Relaxed structures from a DFT study of Fe on W's site in WSe2 (P63/mmc)

They can include metastable forms and reference structures, such as a clean host or a free molecule. Learned potentials proposed many of the starting structures, and made any amorphous part.

A periodic cell (FeSe76W37, atomic moments summing to 2.1 μB), relaxed in r2SCAN+rVV10:
114
Lattice="-11.5501 -8.5737 0 -13.2001 5.7158 0 -6.6001 0 -13.1509" pbc="T T T"
Se -16.532 -7.619 -11.454
Se -24.747 -4.766 -11.525
Se -18.166 -4.79 -11.453
Se -14.868 -4.771 -11.517
Se -21.465 -4.746 -11.541
Se -26.388 -1.914 -11.54
Se -23.102 -1.895 -11.525
Se -19.796 -1.885 -11.544
Se -16.501 -1.889 -11.541
Se -13.194 -1.903 -11.522
Se -9.892 -1.89 -11.539
Se -24.751 0.962 -11.526
Se -21.454 0.956 -11.527
Se -18.142 0.956 -11.525
Se -14.838 0.953 -11.526
Se -11.53 0.952 -11.541
Se -19.794 3.792 -11.541
Se -16.481 3.805 -11.545
Se -8.132 1.022 -11.414
W -14.817 -6.698 -9.864
Fe -18.043 -6.607 -9.864
W -26.398 -3.81 -9.864
W -23.101 -3.804 -9.864
W -19.861 -3.761 -9.864
W -16.509 -3.764 -9.864
W -13.204 -3.813 -9.864
W -18.145 -0.95 -9.864
W -14.85 -0.952 -9.864
W -8.23 -0.999 -9.864
W -24.755 -0.946 -9.864
W -21.443 -0.947 -9.864
W -11.534 -0.943 -9.864
W -23.101 1.921 -9.864
W -19.801 1.904 -9.864
W -16.486 1.913 -9.864
W -13.181 1.897 -9.864
W -9.932 1.949 -9.864
W -18.139 4.688 -9.864
Se -16.532 -7.619 -8.274
Se -18.166 -4.79 -8.275
Se -8.132 1.022 -8.315
Se -14.868 -4.771 -8.211
Se -11.551 -4.754 -8.201
Se -21.465 -4.746 -8.187
Se -26.389 -1.914 -8.187
Se -23.102 -1.895 -8.202
Se -19.796 -1.885 -8.184
Se -16.501 -1.888 -8.186
Se -13.194 -1.904 -8.206
Se -9.892 -1.89 -8.189
Se -21.454 0.956 -8.201
Se -18.142 0.956 -8.203
Se -14.838 0.953 -8.202
Se -11.53 0.952 -8.187
Se -19.794 3.792 -8.188
Se -16.482 3.805 -8.183
Se -13.197 3.808 -8.203
Se -14.851 -6.669 -4.952
Se -11.55 -6.668 -4.953
Se -23.101 -3.811 -4.951
Se -19.799 -3.811 -4.952
Se -16.502 -3.811 -4.952
Se -13.201 -3.811 -4.952
Se -9.899 -3.81 -4.951
Se -21.45 -0.952 -4.951
Se -18.15 -0.952 -4.951
Se -14.85 -0.953 -4.951
Se -11.55 -0.953 -4.951
Se -4.949 -0.951 -4.95
Se -8.249 -0.95 -4.952
Se -16.5 1.906 -4.95
Se -13.2 1.906 -4.951
Se -9.897 1.905 -4.953
Se -18.149 -6.669 -4.949
Se -19.801 1.904 -4.95
Se -14.849 4.763 -4.95
W -13.199 -7.62 -3.289
W -21.45 -4.763 -3.288
W -18.15 -4.763 -3.287
W -14.85 -4.763 -3.288
W -11.55 -4.763 -3.289
W -8.251 -4.764 -3.286
W -23.1 -1.904 -3.289
W -19.8 -1.905 -3.288
W -16.5 -1.905 -3.288
W -13.2 -1.905 -3.288
W -9.899 -1.905 -3.288
W -6.6 -1.905 -3.288
W -18.15 0.953 -3.287
W -14.849 0.953 -3.288
W -11.549 0.953 -3.289
W -8.248 0.954 -3.286
W -4.949 0.953 -3.285
W -16.499 3.812 -3.286
W -13.2 3.811 -3.286
Se -14.847 -6.669 -1.623
Se -11.549 -6.668 -1.626
Se -23.099 -3.809 -1.624
Se -19.8 -3.811 -1.625
Se -16.5 -3.81 -1.624
Se -13.199 -3.811 -1.624
Se -9.902 -3.811 -1.623
Se -6.601 -3.81 -1.624
Se -21.451 -0.954 -1.623
Se -18.15 -0.953 -1.624
Se -14.85 -0.953 -1.625
Se -11.55 -0.952 -1.626
Se -8.25 -0.953 -1.625
Se -4.95 -0.953 -1.624
Se -16.499 1.905 -1.624
Se -13.199 1.904 -1.624
Se -9.9 1.906 -1.625
Se -6.599 1.906 -1.622
Se -14.849 4.766 -1.623

A periodic cell (FeSe76W37, charge +2), relaxed in r2SCAN+rVV10:
114
Lattice="-11.5501 -8.5737 0 -13.2001 5.7158 0 -6.6001 0 -13.1509" pbc="T T T"
Se -16.563 -7.588 -11.451
Se -24.748 -4.764 -11.527
Se -21.446 -4.764 -11.533
Se -14.855 -4.767 -11.531
Se -26.4 -1.913 -11.537
Se -23.104 -1.906 -11.528
Se -19.795 -1.898 -11.538
Se -16.505 -1.902 -11.538
Se -13.202 -1.907 -11.527
Se -9.906 -1.905 -11.539
Se -21.45 0.949 -11.529
Se -11.552 0.945 -11.538
Se -24.749 0.954 -11.528
Se -18.152 0.955 -11.528
Se -14.85 0.952 -11.525
Se -19.802 3.815 -11.534
Se -16.494 3.811 -11.539
Se -18.152 -4.835 -11.449
Se -8.185 0.991 -11.448
Fe -18.146 -6.67 -9.863
W -14.831 -6.673 -9.862
W -26.404 -3.812 -9.863
W -23.093 -3.813 -9.863
W -19.811 -3.788 -9.863
W -16.492 -3.793 -9.862
W -13.205 -3.815 -9.863
W -24.756 -0.951 -9.863
W -21.45 -0.959 -9.864
W -18.15 -0.954 -9.863
W -14.854 -0.959 -9.863
W -11.546 -0.951 -9.864
W -8.262 -0.971 -9.864
W -23.096 1.908 -9.864
W -19.802 1.913 -9.864
W -16.504 1.911 -9.863
W -13.194 1.905 -9.864
W -9.923 1.907 -9.864
W -18.14 4.743 -9.863
Se -16.563 -7.588 -8.274
Se -18.152 -4.836 -8.277
Se -8.186 0.99 -8.28
Se -21.446 -4.765 -8.194
Se -14.853 -4.767 -8.194
Se -11.548 -4.761 -8.199
Se -26.399 -1.914 -8.189
Se -23.103 -1.906 -8.198
Se -19.795 -1.898 -8.189
Se -16.505 -1.902 -8.188
Se -13.201 -1.907 -8.199
Se -9.905 -1.905 -8.189
Se -21.449 0.95 -8.199
Se -11.551 0.945 -8.189
Se -18.152 0.956 -8.199
Se -14.849 0.952 -8.201
Se -19.802 3.815 -8.193
Se -16.494 3.811 -8.187
Se -13.198 3.809 -8.199
Se -14.852 -6.67 -4.951
Se -11.55 -6.668 -4.954
Se -23.099 -3.811 -4.951
Se -13.201 -3.811 -4.951
Se -9.899 -3.809 -4.951
Se -21.449 -0.952 -4.952
Se -14.85 -0.953 -4.95
Se -9.898 1.904 -4.95
Se -14.85 4.763 -4.95
Se -18.15 -6.669 -4.944
Se -19.796 -3.811 -4.95
Se -16.502 -3.812 -4.95
Se -18.149 -0.952 -4.949
Se -11.55 -0.952 -4.949
Se -8.25 -0.949 -4.95
Se -4.949 -0.95 -4.95
Se -19.8 1.907 -4.949
Se -16.5 1.906 -4.95
Se -13.2 1.906 -4.949
W -13.199 -7.621 -3.291
W -21.449 -4.762 -3.289
W -18.149 -4.764 -3.284
W -14.85 -4.764 -3.287
W -11.55 -4.764 -3.291
W -8.25 -4.763 -3.288
W -23.1 -1.904 -3.292
W -19.8 -1.905 -3.288
W -16.499 -1.906 -3.287
W -13.2 -1.905 -3.288
W -9.899 -1.905 -3.288
W -6.6 -1.904 -3.288
W -18.149 0.954 -3.288
W -14.85 0.952 -3.288
W -11.549 0.954 -3.287
W -8.249 0.954 -3.284
W -4.949 0.953 -3.284
W -16.5 3.812 -3.287
W -13.199 3.812 -3.287
Se -14.847 -6.67 -1.624
Se -11.549 -6.668 -1.631
Se -23.098 -3.807 -1.626
Se -19.8 -3.809 -1.625
Se -16.498 -3.811 -1.624
Se -13.197 -3.811 -1.626
Se -9.902 -3.812 -1.626
Se -6.6 -3.81 -1.626
Se -21.451 -0.954 -1.625
Se -18.15 -0.952 -1.626
Se -14.85 -0.953 -1.625
Se -11.55 -0.953 -1.626
Se -8.25 -0.953 -1.624
Se -4.95 -0.953 -1.624
Se -16.5 1.906 -1.625
Se -13.2 1.907 -1.626
Se -9.901 1.908 -1.624
Se -6.599 1.905 -1.621
Se -14.85 4.767 -1.625

A periodic cell (FeSe76W37, charge -3, atomic moments summing to 4.6 μB), relaxed in r2SCAN+rVV10:
114
Lattice="-11.5501 -8.5737 0 -13.2001 5.7158 0 -6.6001 0 -13.1509" pbc="T T T"
Se -16.479 -7.63 -11.503
Se -24.736 -4.768 -11.523
Se -21.436 -4.767 -11.517
Se -14.862 -4.77 -11.514
Se -18.149 -4.734 -11.506
Se -26.376 -1.918 -11.539
Se -23.086 -1.904 -11.525
Se -19.797 -1.876 -11.538
Se -16.502 -1.879 -11.541
Se -13.211 -1.911 -11.523
Se -9.922 -1.915 -11.537
Se -24.757 0.945 -11.525
Se -11.566 0.941 -11.539
Se -8.271 0.941 -11.506
Se -21.453 0.966 -11.526
Se -18.149 0.97 -11.524
Se -14.848 0.955 -11.529
Se -19.799 3.827 -11.516
Se -16.478 3.805 -11.539
Fe -18.16 -6.679 -9.863
W -14.787 -6.681 -9.862
W -26.387 -3.815 -9.863
W -23.088 -3.811 -9.863
W -19.819 -3.75 -9.864
W -13.207 -3.817 -9.863
W -16.481 -3.748 -9.863
W -24.741 -0.966 -9.863
W -11.561 -0.957 -9.863
W -8.289 -0.996 -9.862
W -21.44 -0.936 -9.863
W -18.148 -0.936 -9.863
W -14.861 -0.943 -9.863
W -23.116 1.907 -9.863
W -19.803 1.918 -9.863
W -16.486 1.913 -9.863
W -13.2 1.893 -9.863
W -9.957 1.897 -9.863
W -18.109 4.721 -9.862
Se -16.476 -7.632 -8.219
Se -21.435 -4.767 -8.21
Se -14.863 -4.769 -8.211
Se -11.557 -4.771 -8.201
Se -18.149 -4.737 -8.224
Se -26.376 -1.918 -8.187
Se -23.086 -1.905 -8.201
Se -19.797 -1.877 -8.189
Se -16.503 -1.879 -8.186
Se -13.211 -1.911 -8.202
Se -9.922 -1.915 -8.188
Se -11.566 0.941 -8.187
Se -8.271 0.941 -8.219
Se -21.454 0.966 -8.2
Se -18.149 0.97 -8.202
Se -14.849 0.955 -8.197
Se -19.8 3.827 -8.209
Se -16.477 3.804 -8.186
Se -13.186 3.806 -8.202
Se -18.149 -6.669 -4.959
Se -14.849 -6.669 -4.956
Se -23.1 -3.809 -4.952
Se -19.8 -3.811 -4.957
Se -16.5 -3.812 -4.958
Se -13.199 -3.812 -4.952
Se -9.901 -3.812 -4.95
Se -21.452 -0.953 -4.951
Se -18.151 -0.953 -4.954
Se -14.848 -0.954 -4.952
Se -11.55 -0.954 -4.953
Se -8.25 -0.952 -4.958
Se -4.949 -0.95 -4.957
Se -19.801 1.905 -4.954
Se -16.5 1.906 -4.952
Se -13.2 1.907 -4.952
Se -9.898 1.906 -4.958
Se -14.849 4.765 -4.952
Se -11.55 -6.668 -4.949
W -13.201 -7.62 -3.285
W -21.45 -4.762 -3.287
W -18.15 -4.763 -3.293
W -14.85 -4.764 -3.288
W -11.55 -4.763 -3.283
W -8.25 -4.763 -3.286
W -23.1 -1.905 -3.283
W -19.801 -1.906 -3.288
W -16.5 -1.908 -3.29
W -13.199 -1.907 -3.286
W -9.898 -1.906 -3.288
W -6.599 -1.904 -3.289
W -18.15 0.953 -3.288
W -14.849 0.953 -3.288
W -11.548 0.954 -3.29
W -8.249 0.953 -3.293
W -4.948 0.953 -3.291
W -16.5 3.813 -3.288
W -13.199 3.813 -3.286
Se -14.85 -6.669 -1.62
Se -11.551 -6.669 -1.616
Se -23.1 -3.809 -1.618
Se -19.799 -3.812 -1.624
Se -16.501 -3.812 -1.624
Se -13.2 -3.812 -1.617
Se -9.901 -3.81 -1.618
Se -6.6 -3.809 -1.622
Se -21.451 -0.954 -1.617
Se -18.15 -0.954 -1.624
Se -14.851 -0.954 -1.624
Se -11.549 -0.952 -1.623
Se -8.249 -0.951 -1.625
Se -4.95 -0.951 -1.624
Se -16.5 1.906 -1.624
Se -13.199 1.905 -1.622
Se -9.899 1.905 -1.625
Se -6.6 1.906 -1.627
Se -14.851 4.766 -1.619

A periodic cell (FeSe76W37, charge -1, atomic moments summing to 2.9 μB), relaxed in r2SCAN+rVV10:
114
Lattice="-11.5501 -8.5737 0 -13.2001 5.7158 0 -6.6001 0 -13.1509" pbc="T T T"
Se -16.481 -7.562 -11.485
Se -18.143 -4.765 -11.463
Se -24.732 -4.713 -11.524
Se -21.442 -4.697 -11.53
Se -14.839 -4.701 -11.528
Se -26.372 -1.86 -11.54
Se -16.497 -1.852 -11.532
Se -13.198 -1.851 -11.523
Se -9.912 -1.858 -11.542
Se -23.083 -1.845 -11.525
Se -19.786 -1.848 -11.53
Se -24.739 1.006 -11.524
Se -21.436 1.015 -11.528
Se -18.141 1.012 -11.525
Se -14.84 1.005 -11.527
Se -11.551 0.999 -11.541
Se -8.235 1.021 -11.477
Se -19.789 3.889 -11.513
Se -16.466 3.855 -11.542
Fe -18.143 -6.841 -9.873
W -14.78 -6.596 -9.863
W -26.382 -3.76 -9.864
W -23.086 -3.752 -9.862
W -13.191 -3.758 -9.862
W -19.824 -3.735 -9.858
W -16.462 -3.736 -9.858
W -24.737 -0.904 -9.863
W -21.432 -0.886 -9.863
W -18.14 -0.897 -9.862
W -14.852 -0.896 -9.863
W -11.544 -0.9 -9.863
W -8.295 -0.909 -9.867
W -23.089 1.964 -9.864
W -19.79 1.968 -9.865
W -16.486 1.962 -9.864
W -13.188 1.95 -9.863
W -9.948 1.984 -9.863
W -18.081 4.806 -9.867
Se -8.228 1.026 -8.259
Se -16.488 -7.558 -8.25
Se -21.445 -4.699 -8.192
Se -18.143 -4.745 -8.241
Se -14.836 -4.703 -8.195
Se -11.537 -4.71 -8.202
Se -26.373 -1.861 -8.187
Se -9.909 -1.856 -8.187
Se -23.083 -1.844 -8.2
Se -19.788 -1.843 -8.193
Se -16.495 -1.847 -8.19
Se -13.197 -1.85 -8.202
Se -6.588 -1.824 -8.22
Se -21.435 1.017 -8.2
Se -18.141 1.014 -8.202
Se -14.841 1.006 -8.199
Se -11.551 0.998 -8.186
Se -16.468 3.857 -8.188
Se -13.184 3.861 -8.202
Se -18.149 -6.669 -4.953
Se -14.85 -6.668 -4.952
Se -11.549 -6.667 -4.951
Se -23.1 -3.81 -4.951
Se -19.799 -3.811 -4.956
Se -16.5 -3.812 -4.955
Se -13.199 -3.811 -4.951
Se -9.901 -3.811 -4.95
Se -21.451 -0.952 -4.951
Se -18.15 -0.953 -4.953
Se -14.849 -0.953 -4.951
Se -8.251 -0.952 -4.953
Se -4.949 -0.951 -4.953
Se -19.801 1.906 -4.952
Se -16.5 1.906 -4.951
Se -13.2 1.906 -4.951
Se -9.898 1.905 -4.953
Se -14.849 4.764 -4.95
Se -11.55 -0.953 -4.95
W -13.199 -7.62 -3.288
W -21.449 -4.762 -3.288
W -18.149 -4.763 -3.29
W -14.849 -4.762 -3.287
W -11.55 -4.763 -3.286
W -8.25 -4.762 -3.287
W -23.1 -1.904 -3.287
W -19.8 -1.906 -3.289
W -16.5 -1.906 -3.29
W -13.199 -1.906 -3.286
W -9.899 -1.906 -3.286
W -6.6 -1.904 -3.289
W -18.15 0.953 -3.289
W -14.849 0.953 -3.287
W -11.549 0.953 -3.288
W -8.249 0.953 -3.288
W -4.95 0.953 -3.288
W -16.5 3.812 -3.288
W -13.199 3.812 -3.286
Se -14.849 -6.668 -1.623
Se -11.55 -6.668 -1.622
Se -23.099 -3.809 -1.622
Se -19.799 -3.811 -1.625
Se -16.501 -3.81 -1.624
Se -13.199 -3.812 -1.62
Se -9.901 -3.811 -1.62
Se -6.6 -3.81 -1.624
Se -21.45 -0.953 -1.623
Se -18.15 -0.953 -1.626
Se -14.851 -0.954 -1.624
Se -11.549 -0.952 -1.622
Se -8.249 -0.952 -1.624
Se -4.95 -0.952 -1.625
Se -16.5 1.905 -1.625
Se -13.199 1.906 -1.623
Se -9.899 1.906 -1.625
Se -6.6 1.906 -1.624
Se -14.85 4.765 -1.622

A periodic cell (FeSe76W37, charge +1, atomic moments summing to 1.1 μB), relaxed in r2SCAN+rVV10:
114
Lattice="-11.5501 -8.5737 0 -13.2001 5.7158 0 -6.6001 0 -13.1509" pbc="T T T"
Se -24.747 -4.766 -11.523
Se -21.438 -4.768 -11.525
Se -18.149 -4.764 -11.474
Se -14.863 -4.77 -11.524
Se -26.409 -1.916 -11.536
Se -23.109 -1.909 -11.527
Se -19.8 -1.883 -11.538
Se -16.497 -1.883 -11.539
Se -13.196 -1.908 -11.524
Se -9.902 -1.907 -11.542
Se -24.755 0.95 -11.527
Se -21.459 0.945 -11.527
Se -11.537 0.943 -11.537
Se -18.144 0.953 -11.527
Se -14.841 0.956 -11.525
Se -19.8 3.776 -11.545
Se -16.496 3.81 -11.542
Se -16.591 -7.596 -11.43
Se -8.153 0.981 -11.428
W -14.838 -6.682 -9.863
Fe -18.146 -6.551 -9.863
W -26.408 -3.813 -9.863
W -23.094 -3.814 -9.863
W -19.804 -3.766 -9.863
W -16.497 -3.767 -9.863
W -13.207 -3.817 -9.863
W -24.764 -0.957 -9.863
W -21.458 -0.957 -9.863
W -14.846 -0.952 -9.863
W -11.54 -0.953 -9.863
W -8.235 -1.026 -9.864
W -18.147 -0.949 -9.863
W -23.107 1.908 -9.863
W -19.802 1.893 -9.863
W -16.493 1.913 -9.863
W -13.184 1.901 -9.863
W -9.91 1.895 -9.863
W -18.163 4.688 -9.863
Se -16.591 -7.596 -8.296
Se -18.15 -4.764 -8.253
Se -8.153 0.981 -8.299
Se -21.437 -4.768 -8.202
Se -14.863 -4.77 -8.202
Se -11.554 -4.766 -8.2
Se -26.409 -1.916 -8.19
Se -23.109 -1.909 -8.199
Se -19.8 -1.883 -8.189
Se -16.497 -1.883 -8.187
Se -13.196 -1.908 -8.202
Se -9.902 -1.907 -8.185
Se -21.459 0.945 -8.2
Se -11.537 0.944 -8.189
Se -18.144 0.953 -8.199
Se -14.841 0.956 -8.201
Se -19.8 3.776 -8.181
Se -16.496 3.81 -8.184
Se -13.197 3.808 -8.203
Se -14.852 -6.67 -4.952
Se -11.55 -6.668 -4.954
Se -23.1 -3.812 -4.951
Se -19.798 -3.81 -4.95
Se -16.501 -3.811 -4.95
Se -13.201 -3.811 -4.951
Se -9.899 -3.81 -4.951
Se -21.449 -0.952 -4.951
Se -14.85 -0.952 -4.951
Se -11.55 -0.952 -4.951
Se -4.95 -0.95 -4.95
Se -8.249 -0.95 -4.951
Se -16.5 1.906 -4.951
Se -13.199 1.906 -4.951
Se -9.897 1.904 -4.952
Se -14.849 4.763 -4.951
Se -18.149 -6.668 -4.947
Se -18.15 -0.952 -4.95
Se -19.801 1.905 -4.95
W -13.199 -7.62 -3.29
W -21.449 -4.763 -3.288
W -18.149 -4.763 -3.285
W -14.85 -4.764 -3.288
W -11.55 -4.763 -3.29
W -8.251 -4.764 -3.287
W -23.1 -1.905 -3.29
W -19.8 -1.905 -3.287
W -16.499 -1.905 -3.287
W -13.2 -1.905 -3.289
W -9.899 -1.905 -3.289
W -6.6 -1.904 -3.288
W -18.149 0.953 -3.287
W -14.85 0.953 -3.288
W -11.549 0.953 -3.289
W -8.249 0.954 -3.286
W -4.949 0.953 -3.285
W -16.5 3.812 -3.287
W -13.199 3.811 -3.287
Se -14.847 -6.67 -1.623
Se -11.55 -6.668 -1.629
Se -23.1 -3.808 -1.625
Se -19.8 -3.81 -1.625
Se -16.498 -3.811 -1.624
Se -13.198 -3.811 -1.626
Se -9.902 -3.81 -1.625
Se -6.6 -3.81 -1.625
Se -21.452 -0.954 -1.624
Se -18.15 -0.952 -1.624
Se -14.85 -0.952 -1.625
Se -11.55 -0.952 -1.626
Se -8.25 -0.953 -1.625
Se -4.95 -0.953 -1.625
Se -16.499 1.906 -1.625
Se -13.2 1.905 -1.625
Se -9.9 1.906 -1.625
Se -6.599 1.906 -1.622
Se -14.85 4.766 -1.625

A periodic cell (FeSe36W17, atomic moments summing to 2.1 μB), relaxed in r2SCAN+rVV10:
54
Lattice="9.9001 0 0 4.95 8.5737 0 0 0 13.1509" pbc="T T T"
Se 4.952 0.935 1.6
Se 3.314 3.827 1.614
Se 6.586 3.832 1.61
Se 4.961 6.706 1.633
Se 8.28 6.661 1.591
Se 11.534 6.657 1.593
Se 1.634 0.973 1.7
Se 8.271 0.979 1.701
Se 9.894 3.686 1.741
Fe 9.903 1.793 3.284
W 3.355 1.933 3.284
W 6.536 1.941 3.285
W 4.946 4.779 3.284
W 8.197 4.79 3.285
W 11.59 4.782 3.284
W 6.664 7.592 3.283
W 9.902 7.599 3.284
W 13.152 7.587 3.284
Se 9.893 3.686 4.825
Se 1.633 0.973 4.869
Se 8.272 0.979 4.867
Se 4.962 6.706 4.935
Se 4.952 0.934 4.969
Se 3.314 3.827 4.955
Se 6.586 3.831 4.959
Se 8.279 6.662 4.977
Se 11.534 6.657 4.975
Se 3.297 1.905 8.198
Se 6.599 1.905 8.198
Se 9.898 1.903 8.198
Se 4.948 4.764 8.2
Se 8.25 4.76 8.198
Se 11.547 4.76 8.197
Se 6.598 7.621 8.198
Se 9.899 7.621 8.201
Se 13.197 7.621 8.197
W 1.654 0.959 9.86
W 4.955 0.96 9.86
W 8.255 0.959 9.86
W 3.303 3.817 9.86
W 6.605 3.817 9.86
W 9.905 3.814 9.86
W 4.954 6.678 9.86
W 8.255 6.673 9.86
W 11.556 6.673 9.86
Se 3.297 1.904 11.522
Se 6.599 1.904 11.522
Se 9.898 1.903 11.521
Se 4.948 4.764 11.52
Se 8.25 4.76 11.522
Se 11.547 4.76 11.522
Se 6.599 7.621 11.522
Se 9.899 7.62 11.519
Se 13.198 7.621 11.523

A periodic cell (FeSe36W17, charge +2), relaxed in HSE06:
54
Lattice="9.9001 0 0 4.95 8.5737 0 0 0 13.1509" pbc="T T T"
Se 4.95 0.95 1.634
Se 3.293 3.804 1.635
Se 6.607 3.811 1.633
Se 4.955 6.673 1.632
Se 8.265 6.678 1.602
Se 11.545 6.672 1.626
Se 1.576 0.977 1.717
Se 8.335 1 1.72
Se 9.886 3.743 1.708
W 3.299 1.897 3.291
W 6.586 1.904 3.291
Fe 9.908 1.917 3.289
W 4.945 4.758 3.288
W 8.232 4.802 3.288
W 11.545 4.77 3.286
W 6.625 7.581 3.288
W 9.897 7.619 3.288
W 13.189 7.601 3.286
Se 4.95 0.949 4.946
Se 1.575 0.976 4.865
Se 8.336 0.997 4.858
Se 9.887 3.743 4.863
Se 3.29 3.808 4.942
Se 6.609 3.813 4.945
Se 4.954 6.672 4.943
Se 11.546 6.671 4.947
Se 8.266 6.678 4.974
Se 3.299 1.901 8.215
Se 6.599 1.901 8.215
Se 9.9 1.903 8.216
Se 4.949 4.762 8.219
Se 8.251 4.761 8.214
Se 11.548 4.76 8.213
Se 6.6 7.621 8.215
Se 9.899 7.621 8.217
Se 13.2 7.621 8.214
W 1.655 0.957 9.865
W 4.954 0.957 9.866
W 8.255 0.957 9.864
W 3.303 3.814 9.864
W 6.607 3.813 9.863
W 9.905 3.815 9.862
W 4.954 6.676 9.865
W 8.254 6.672 9.864
W 11.555 6.672 9.862
Se 3.297 1.904 11.515
Se 6.6 1.904 11.514
Se 9.899 1.906 11.511
Se 4.949 4.762 11.509
Se 8.251 4.763 11.512
Se 11.547 4.763 11.512
Se 6.599 7.623 11.514
Se 9.899 7.619 11.511
Se 13.196 7.622 11.513

A periodic cell (FeSe36W17, charge +1, net moment 1 μB), relaxed in HSE06:
54
Lattice="9.9001 0 0 4.95 8.5737 0 0 0 13.1509" pbc="T T T"
Se 4.964 0.947 1.608
Se 3.294 3.803 1.645
Se 6.628 3.813 1.641
Se 4.964 6.645 1.618
Se 8.281 6.704 1.577
Se 11.549 6.696 1.602
Se 1.612 0.953 1.723
Se 8.335 0.977 1.732
Se 9.899 3.845 1.69
W 3.347 1.883 3.287
W 6.57 1.901 3.287
Fe 9.929 2.006 3.287
W 4.959 4.755 3.287
W 11.562 4.83 3.287
W 8.228 4.869 3.287
W 6.625 7.516 3.286
W 13.21 7.546 3.286
W 9.903 7.633 3.287
Se 8.336 0.976 4.842
Se 1.612 0.952 4.853
Se 3.294 3.803 4.929
Se 6.628 3.812 4.934
Se 9.9 3.846 4.883
Se 4.964 0.946 4.966
Se 4.964 6.644 4.954
Se 8.281 6.704 4.996
Se 11.551 6.696 4.971
Se 3.31 1.91 8.211
Se 6.613 1.909 8.211
Se 9.912 1.911 8.212
Se 4.961 4.766 8.214
Se 8.262 4.768 8.213
Se 11.562 4.768 8.212
Se 6.611 7.628 8.213
Se 9.913 7.628 8.215
Se 13.213 7.627 8.212
W 1.666 0.964 9.863
W 4.967 0.965 9.862
W 8.268 0.963 9.863
W 3.316 3.819 9.863
W 6.617 3.818 9.863
W 9.917 3.82 9.862
W 4.967 6.678 9.863
W 8.266 6.679 9.863
W 11.569 6.678 9.863
Se 3.311 1.91 11.514
Se 6.613 1.909 11.514
Se 9.912 1.911 11.513
Se 4.961 4.766 11.512
Se 8.262 4.768 11.512
Se 11.561 4.768 11.513
Se 6.611 7.627 11.512
Se 9.914 7.627 11.51
Se 13.213 7.627 11.513

A periodic cell (FeSe36W17, net moment 2 μB), relaxed in HSE06:
54
Lattice="9.9001 0 0 4.95 8.5737 0 0 0 13.1509" pbc="T T T"
Se 4.969 0.943 1.604
Se 3.272 3.799 1.65
Se 6.588 3.821 1.628
Se 4.951 6.654 1.624
Se 8.276 6.683 1.599
Se 11.544 6.693 1.599
Se 1.63 0.939 1.707
Se 8.33 0.998 1.739
Se 9.879 3.802 1.707
W 3.343 1.866 3.284
W 6.547 1.937 3.286
Fe 9.979 1.953 3.284
W 4.941 4.76 3.284
W 8.19 4.825 3.286
W 11.534 4.827 3.284
W 6.623 7.535 3.282
W 9.91 7.627 3.284
W 13.198 7.554 3.282
Se 8.331 0.997 4.829
Se 1.628 0.94 4.86
Se 3.272 3.799 4.919
Se 6.587 3.822 4.943
Se 9.879 3.804 4.862
Se 4.951 6.655 4.941
Se 4.967 0.942 4.966
Se 8.274 6.686 4.969
Se 11.547 6.694 4.968
Se 3.297 1.903 8.208
Se 6.6 1.904 8.208
Se 9.898 1.904 8.209
Se 4.946 4.76 8.21
Se 8.248 4.761 8.209
Se 11.547 4.761 8.208
Se 6.597 7.62 8.21
Se 9.899 7.621 8.211
Se 13.198 7.621 8.208
W 1.652 0.957 9.86
W 4.953 0.958 9.86
W 8.254 0.957 9.86
W 3.301 3.813 9.86
W 6.603 3.813 9.86
W 9.903 3.813 9.86
W 4.952 6.672 9.859
W 8.253 6.672 9.86
W 11.555 6.671 9.86
Se 3.297 1.903 11.512
Se 6.599 1.903 11.511
Se 9.898 1.904 11.511
Se 4.946 4.76 11.51
Se 8.248 4.761 11.51
Se 11.547 4.761 11.511
Se 6.597 7.62 11.51
Se 9.9 7.62 11.509
Se 13.199 7.621 11.511

A periodic cell (FeSe36W17, charge -1, net moment 3 μB), relaxed in HSE06:
54
Lattice="9.9001 0 0 4.95 8.5737 0 0 0 13.1509" pbc="T T T"
Se 1.698 0.983 1.646
Se 4.969 0.992 1.589
Se 3.311 3.878 1.613
Se 6.602 3.889 1.603
Se 8.297 6.711 1.581
Se 11.539 6.707 1.581
Se 4.972 6.754 1.633
Se 8.259 1.015 1.675
Se 9.893 3.836 1.662
Fe 9.914 1.801 3.259
W 3.36 1.977 3.262
W 6.548 1.998 3.264
W 4.959 4.824 3.262
W 11.582 4.841 3.265
W 8.214 4.851 3.263
W 6.701 7.64 3.26
W 13.142 7.635 3.26
W 9.914 7.65 3.262
Se 8.264 1.019 4.844
Se 1.692 0.986 4.873
Se 4.966 0.99 4.936
Se 9.895 3.843 4.871
Se 3.312 3.877 4.914
Se 6.601 3.89 4.924
Se 8.295 6.714 4.943
Se 11.541 6.711 4.943
Se 4.972 6.757 4.889
Se 3.299 1.906 8.186
Se 6.601 1.906 8.186
Se 9.9 1.906 8.184
Se 4.949 4.765 8.186
Se 8.251 4.762 8.184
Se 11.548 4.762 8.184
Se 6.6 7.621 8.186
Se 9.9 7.623 8.188
Se 13.2 7.622 8.186
W 1.655 0.958 9.838
W 4.955 0.959 9.838
W 8.257 0.958 9.838
W 3.303 3.816 9.838
W 6.605 3.817 9.838
W 9.905 3.815 9.838
W 4.955 6.674 9.838
W 8.255 6.672 9.838
W 11.556 6.671 9.838
Se 3.299 1.905 11.49
Se 6.601 1.906 11.489
Se 9.901 1.905 11.491
Se 4.949 4.764 11.49
Se 8.251 4.762 11.491
Se 11.548 4.761 11.491
Se 6.601 7.621 11.49
Se 9.901 7.62 11.488
Se 13.2 7.622 11.49
